Relaxed structures: LuH2

Biaxial strain was applied to LuH2 in the (110) plane. Positive strain is tensile. The atoms and the rest of the lattice relaxed, so that the only stress is the imposed one.

LuH2 (Fm-3m), relaxed in r2SCAN (our DFT code):
{"group": "Fm-3m", "cell": {"a": 4.993}, "sites": [["H", "8c", 0.25, 0.25, 0.25], ["Lu", "4a", 0, 0, 0]]}

LuH2 (Fm-3m), relaxed in LDA (VASP):
{"group": "Fm-3m", "cell": {"a": 4.922}, "sites": [["H", "8c", 0.25, 0.25, 0.25], ["Lu", "4a", 0, 0, 0]]}

LuH2 (Fm-3m), relaxed in r2SCAN+D3(BJ) (VASP):
{"group": "Fm-3m", "cell": {"a": 4.986}, "sites": [["H", "8c", 0.25, 0.25, 0.25], ["Lu", "4a", 0, 0, 0]]}

LuH2 (Fm-3m), relaxed in vdW-DF-cx (SIESTA):
{"group": "Fm-3m", "cell": {"a": 4.97}, "sites": [["H", "8c", 0.25, 0.25, 0.25], ["Lu", "4a", 0, 0, 0]]}

LuH2 (Fm-3m), -0.75% biaxial strain in the (110) plane, relaxed in r2SCAN (our DFT code):
{"group": "Immm", "cell": {"a": 3.504, "b": 3.543, "c": 4.955}, "sites": [["H", "4j", 0, 0.5, 0.2486], ["Lu", "2a", 0, 0, 0]]}

LuH2 (Fm-3m), -0.75% biaxial strain in the (110) plane, relaxed in PBEsol (our DFT code):
{"group": "Immm", "cell": {"a": 3.48, "b": 3.521, "c": 4.921}, "sites": [["H", "4j", 0, 0.5, 0.2482], ["Lu", "2a", 0, 0, 0]]}

LuH2 (Fm-3m), -0.75% biaxial strain in the (110) plane, relaxed in LDA (VASP):
{"group": "Immm", "cell": {"a": 3.454, "b": 3.495, "c": 4.885}, "sites": [["H", "4j", 0, 0.5, 0.2481], ["Lu", "2a", 0, 0, 0]]}

LuH2 (Fm-3m), -0.75% biaxial strain in the (110) plane, relaxed in r2SCAN+D3(BJ) (VASP):
{"group": "Immm", "cell": {"a": 3.499, "b": 3.538, "c": 4.948}, "sites": [["H", "4j", 0, 0.5, 0.2485], ["Lu", "2a", 0, 0, 0]]}

LuH2 (Fm-3m), +0.75% biaxial strain in the (110) plane, relaxed in r2SCAN (our DFT code):
{"group": "Immm", "cell": {"a": 3.518, "b": 3.557, "c": 5.03}, "sites": [["H", "4j", 0, 0.5, 0.2487], ["Lu", "2a", 0, 0, 0]]}

LuH2 (Fm-3m), +0.75% biaxial strain in the (110) plane, relaxed in PBEsol (our DFT code):
{"group": "Immm", "cell": {"a": 3.492, "b": 3.532, "c": 4.995}, "sites": [["H", "4j", 0, 0.5, 0.2484], ["Lu", "2a", 0, 0, 0]]}

LuH2 (Fm-3m), +0.75% biaxial strain in the (110) plane, relaxed in LDA (VASP):
{"group": "Immm", "cell": {"a": 3.466, "b": 3.507, "c": 4.959}, "sites": [["H", "4j", 0, 0.5, 0.2482], ["Lu", "2a", 0, 0, 0]]}

LuH2 (Fm-3m), +0.75% biaxial strain in the (110) plane, relaxed in r2SCAN+D3(BJ) (VASP):
{"group": "Immm", "cell": {"a": 3.512, "b": 3.552, "c": 5.023}, "sites": [["H", "4j", 0, 0.5, 0.2486], ["Lu", "2a", 0, 0, 0]]}

LuH2 (Fm-3m), +1.5% biaxial strain in the (110) plane, relaxed in r2SCAN (our DFT code):
{"group": "Immm", "cell": {"a": 3.506, "b": 3.583, "c": 5.068}, "sites": [["H", "4j", 0, 0.5, 0.2475], ["Lu", "2a", 0, 0, 0]]}

LuH2 (Fm-3m), +1.5% biaxial strain in the (110) plane, relaxed in PBEsol (our DFT code):
{"group": "Immm", "cell": {"a": 3.478, "b": 3.559, "c": 5.032}, "sites": [["H", "4j", 0, 0.5, 0.2468], ["Lu", "2a", 0, 0, 0]]}

LuH2 (Fm-3m), +1.5% biaxial strain in the (110) plane, relaxed in LDA (VASP):
{"group": "Immm", "cell": {"a": 3.451, "b": 3.533, "c": 4.996}, "sites": [["H", "4j", 0, 0.5, 0.2466], ["Lu", "2a", 0, 0, 0]]}

LuH2 (Fm-3m), +1.5% biaxial strain in the (110) plane, relaxed in r2SCAN+D3(BJ) (VASP):
{"group": "Immm", "cell": {"a": 3.5, "b": 3.578, "c": 5.06}, "sites": [["H", "4j", 0, 0.5, 0.2473], ["Lu", "2a", 0, 0, 0]]}

LuH2 (Fm-3m), +1.5% biaxial strain in the (110) plane, relaxed in vdW-DF-cx (SIESTA):
{"group": "Immm", "cell": {"a": 3.487, "b": 3.567, "c": 5.045}, "sites": [["H", "4j", 0, 0.5, 0.247], ["Lu", "2a", 0, 0, 0]]}

LuH2 (Fm-3m), +1.5% biaxial strain in the (110) plane, other dimensions held, relaxed in r2SCAN (our DFT code):
{"group": "Immm", "cell": {"a": 3.53, "b": 3.583, "c": 5.068}, "sites": [["H", "4j", 0, 0.5, 0.2483], ["Lu", "2a", 0, 0, 0]]}

LuH2 (Fm-3m), +1.5% biaxial strain in the (110) plane, other dimensions held, relaxed in PBEsol (our DFT code):
{"group": "Immm", "cell": {"a": 3.506, "b": 3.559, "c": 5.032}, "sites": [["H", "4j", 0, 0.5, 0.248], ["Lu", "2a", 0, 0, 0]]}

LuH2 (Fm-3m), +1.5% biaxial strain in the (110) plane, other dimensions held, relaxed in LDA (VASP):
{"group": "Immm", "cell": {"a": 3.481, "b": 3.533, "c": 4.996}, "sites": [["H", "4j", 0, 0.5, 0.2478], ["Lu", "2a", 0, 0, 0]]}

LuH2 (Fm-3m), +1.5% biaxial strain in the (110) plane, other dimensions held, relaxed in r2SCAN+D3(BJ) (VASP):
{"group": "Immm", "cell": {"a": 3.525, "b": 3.578, "c": 5.06}, "sites": [["H", "4j", 0, 0.5, 0.2482], ["Lu", "2a", 0, 0, 0]]}
